Relaxed structures: Co2FeAl

Films of Co2FeAl with (110) faces were cut to different thicknesses. Each has the bulk's composition, and bare surfaces. The in-plane lattice was held at the bulk's, and all atoms relaxed.

The (110) surface of Co2FeAl (P4/mmm), 4.0 Å film, spin-polarized, relaxed in PBE (GPAW):
8
Lattice="5.6917 0 0 0 4.0571 0 0 0 15.0234" pbc="T T F"
Al 2.846 2.029 6.287
Fe 0 2.029 6.473
Co 1.401 0 6.649
Co 4.291 0 6.649
Co 1.401 2.029 8.375
Co 4.291 2.029 8.375
Fe 0 0 8.551
Al 2.846 0 8.737

The (110) surface of Co2FeAl (P4/mmm), 6.1 Å film, spin-polarized, relaxed in PBE (GPAW):
12
Lattice="5.6917 0 0 0 4.0571 0 0 0 17.0467" pbc="T T F"
Al 2.846 2.029 6.358
Fe 0 2.029 6.531
Co 1.407 0 6.574
Co 4.284 0 6.574
Fe 0 0 8.523
Al 2.846 0 8.523
Co 1.386 2.029 8.523
Co 4.306 2.029 8.523
Co 1.407 0 10.472
Co 4.284 0 10.472
Fe 0 2.029 10.515
Al 2.846 2.029 10.689

The (110) surface of Co2FeAl (P4/mmm), 8.1 Å film, spin-polarized, relaxed in PBE (GPAW):
16
Lattice="5.6917 0 0 0 4.0571 0 0 0 19.0701" pbc="T T F"
Al 2.846 2.029 6.362
Fe 0 2.029 6.504
Co 1.407 0 6.593
Co 4.285 0 6.593
Fe 0 0 8.508
Al 2.846 0 8.545
Co 1.378 2.029 8.51
Co 4.314 2.029 8.51
Al 2.846 2.029 10.525
Co 1.378 0 10.56
Co 4.314 0 10.56
Fe 0 2.029 10.562
Co 1.407 2.029 12.477
Co 4.285 2.029 12.477
Fe 0 0 12.566
Al 2.846 0 12.708
